Computed properties of Ga4Al3InSb8 (P3m1)

This crystal was derived from GaAlAs2 (P3m1; itself made from GaAs by substitution) by replacing As by Sb, then replacing 25% of the Al by In in an ordered pattern.

Method
The geometry is from PBE (VASP, 450 eV cutoff) under symmetry constraints. Values from the machine-learned potential MACE-MPA-0 follow a separate relaxation.

Computing times, on virtual CPUs of a shared server
Method | k-points | One run
PBE (VASP) | 3×3×3 | 4.5 min on 1 CPU
MACE-MPA-0 | n/a | under 1 s on 1 CPU
One run is the wall time to compute the 16-atom cell from scratch, at fixed geometry with those k-points, plus any analysis of its bands, orbitals and charges, which differs between methods.

Structure
The crystal is trigonal (P3m1). Its primitive cell in POSCAR format:
Ga4Al3InSb8
1.0
0 0 7.2845
8.8524 0 0
-4.4262 7.6664 0
In Al Ga Sb
1 3 4 8
Direct
0.5022 0.3333 0.1667
0.4994 0.3341 0.667
0.4994 0.833 0.1659
0.4994 0.833 0.667
0.9998 0.1647 0.3353
0.9998 0.1647 0.8294
0.9998 0.6706 0.3353
0 0.6667 0.8333
0.3699 0.1603 0.3397
0.3699 0.1603 0.8206
0.3699 0.6794 0.3397
0.3729 0.6667 0.8333
0.8927 0.3333 0.1667
0.8723 0.3343 0.6672
0.8723 0.8328 0.1657
0.8723 0.8328 0.6672

Al has 4 Sb at 2.68 to 2.72 Å; In has 4 Sb at 2.82 to 2.84 Å; Ga has 4 Sb at 2.70 to 2.72 Å.

Properties
Method | Formation energy (eV/atom) | Volume per atom (Å³) | Bulk modulus (GPa)
PBE | −0.135 | 30.90 | n/a
MACE-MPA-0 | −0.161 | 30.54 | 49

It has no band gap in PBE.

Stability
At 0 K, MACE-MPA-0 finds no imaginary vibration at the zone centre.